Relaxed structures: Si3CO8

In Si3CO8, every Si atom was replaced by Ge or Sn. Each began in the structure of Si3CO8, and the atoms and the lattice relaxed within its symmetry.

Si3CO8 (Cmmm), unstable to distortion according to a learned potential, relaxed in PBEsol (GPAW):
{"group": "Cmmm", "cell": {"a": 5.9, "b": 5.938, "c": 5.188}, "sites": [["C", "2c", 0, 0.5, 0.5], ["O", "4i", 0, 0.1913, 0], ["O", "4j", 0, 0.1976, 0.5], ["O", "8o", 0.1838, 0.5, 0.2665], ["Si", "2b", 0, 0.5, 0], ["Si", "4k", 0, 0, 0.2571]]}

Ge3CO8 (Cmmm), held on the lattice of Si3CO8, relaxed in PBEsol (GPAW):
{"group": "Cmmm", "cell": {"a": 5.9, "b": 5.939, "c": 5.188}, "sites": [["C", "2c", 0, 0.5, 0.5], ["Ge", "2b", 0, 0.5, 0], ["Ge", "4k", 0, 0, 0.2611], ["O", "4i", 0, 0.1956, 0], ["O", "4j", 0, 0.2187, 0.5], ["O", "8o", 0.1838, 0.5, 0.2796]]}
